Relaxed structures: Au3Ag2In3

In Au3Ag2In3, one In atom in 9 (next to 4 Ag and 6 Au) was replaced by Mg, Sn or Pb. All runs used one cell of 24 atoms, in which the atoms and the lattice relaxed.

Au3Ag2In3 (C2/m), relaxed in r2SCAN:
{"group": "C2/m", "cell": {"a": 9.312, "b": 3.712, "c": 9.396, "beta": 104.38}, "sites": [["Ag", "4i", 0.0084, 0, 0.2498], ["Au", "2b", 0, 0.5, 0], ["Au", "4i", 0.2435, 0, 0.6215], ["In", "2d", 0, 0.5, 0.5], ["In", "4i", 0.2401, 0.5, 0.8585]]}

Au3Ag2In3 (C2/m), relaxed in PBEsol:
{"group": "C2/m", "cell": {"a": 9.296, "b": 3.643, "c": 9.305, "beta": 105.41}, "sites": [["Ag", "4i", 0.0059, 0, 0.2483], ["Au", "2b", 0, 0.5, 0], ["Au", "4i", 0.2458, 0, 0.6209], ["In", "2d", 0, 0.5, 0.5], ["In", "4i", 0.2424, 0.5, 0.8589]]}

Mg substituting for In (next to 4 Ag and 6 Au) in Au3Ag2In3 (C2/m), 1 in 9, relaxed in r2SCAN:
{"group": "C2/m", "cell": {"a": 9.338, "b": 11.132, "c": 9.309, "beta": 106.4}, "sites": [["Ag", "4i", 0.0106, 0, 0.2513], ["Ag", "8j", 0.0133, 0.3341, 0.254], ["Au", "2b", 0, 0.5, 0], ["Au", "4g", 0, 0.1661, 0], ["Au", "4i", 0.2414, 0, 0.6185], ["Au", "8j", 0.2349, 0.3374, 0.6161], ["In", "4h", 0, 0.1689, 0.5], ["In", "4i", 0.2375, 0.5, 0.856], ["In", "8j", 0.24, 0.1674, 0.8584], ["Mg", "2d", 0, 0.5, 0.5]]}

Mg substituting for In (next to 4 Ag and 6 Au) in Au3Ag2In3 (C2/m), 1 in 9, relaxed in PBEsol:
{"group": "C2/m", "cell": {"a": 9.323, "b": 10.978, "c": 9.2, "beta": 107.4}, "sites": [["Ag", "4i", 0.0068, 0, 0.2499], ["Ag", "8j", 0.009, 0.3335, 0.2517], ["Au", "2b", 0, 0.5, 0], ["Au", "4g", 0, 0.1654, 0], ["Au", "4i", 0.2455, 0, 0.6194], ["Au", "8j", 0.2387, 0.3365, 0.6162], ["In", "4h", 0, 0.1681, 0.5], ["In", "4i", 0.2404, 0.5, 0.856], ["In", "8j", 0.2433, 0.1675, 0.8591], ["Mg", "2d", 0, 0.5, 0.5]]}

Sn substituting for In (next to 4 Ag and 6 Au) in Au3Ag2In3 (C2/m), 1 in 9, relaxed in r2SCAN:
{"group": "C2/m", "cell": {"a": 9.284, "b": 11.155, "c": 9.443, "beta": 103.81}, "sites": [["Ag", "4i", 0.0071, 0, 0.248], ["Ag", "8j", 0.0059, 0.3315, 0.2496], ["Au", "2b", 0, 0.5, 0], ["Au", "4g", 0, 0.1669, 0], ["Au", "4i", 0.2439, 0, 0.624], ["Au", "8j", 0.2467, 0.3321, 0.6229], ["In", "4h", 0, 0.1646, 0.5], ["In", "4i", 0.2401, 0.5, 0.858], ["In", "8j", 0.2424, 0.1659, 0.8601], ["Sn", "2d", 0, 0.5, 0.5]]}

Sn substituting for In (next to 4 Ag and 6 Au) in Au3Ag2In3 (C2/m), 1 in 9, relaxed in PBEsol:
{"group": "C2/m", "cell": {"a": 9.282, "b": 10.903, "c": 9.367, "beta": 104.62}, "sites": [["Ag", "4i", 0.0053, 0, 0.2475], ["Ag", "8j", 0.004, 0.332, 0.2474], ["Au", "2b", 0, 0.5, 0], ["Au", "4g", 0, 0.1664, 0], ["Au", "4i", 0.2457, 0, 0.6223], ["Au", "8j", 0.2484, 0.332, 0.6222], ["In", "4h", 0, 0.1655, 0.5], ["In", "4i", 0.2424, 0.5, 0.8585], ["In", "8j", 0.2438, 0.1659, 0.8601], ["Sn", "2d", 0, 0.5, 0.5]]}

Pb substituting for In (next to 4 Ag and 6 Au) in Au3Ag2In3 (C2/m), 1 in 9, relaxed in r2SCAN:
{"group": "C2/m", "cell": {"a": 9.355, "b": 11.14, "c": 9.473, "beta": 103.54}, "sites": [["Ag", "4i", 0.0102, 0, 0.25], ["Ag", "8j", 0.0013, 0.3288, 0.2417], ["Au", "2b", 0, 0.5, 0], ["Au", "4g", 0, 0.1619, 0], ["Au", "4i", 0.2351, 0, 0.6215], ["Au", "8j", 0.2476, 0.173, 0.3727], ["In", "4h", 0, 0.169, 0.5], ["In", "4i", 0.2384, 0.5, 0.854], ["In", "8j", 0.2439, 0.1621, 0.8622], ["Pb", "2d", 0, 0.5, 0.5]]}

Pb substituting for In (next to 4 Ag and 6 Au) in Au3Ag2In3 (C2/m), 1 in 9, relaxed in PBEsol:
{"group": "C2/m", "cell": {"a": 9.356, "b": 10.886, "c": 9.389, "beta": 104.6}, "sites": [["Ag", "4i", 0.007, 0, 0.2499], ["Ag", "8j", 0.0001, 0.3297, 0.76], ["Au", "2b", 0, 0.5, 0], ["Au", "4g", 0, 0.1613, 0], ["Au", "4i", 0.2387, 0, 0.6202], ["Au", "8j", 0.2458, 0.1725, 0.3739], ["In", "4h", 0, 0.1695, 0.5], ["In", "4i", 0.2415, 0.5, 0.8546], ["In", "8j", 0.2453, 0.1629, 0.8622], ["Pb", "2d", 0, 0.5, 0.5]]}
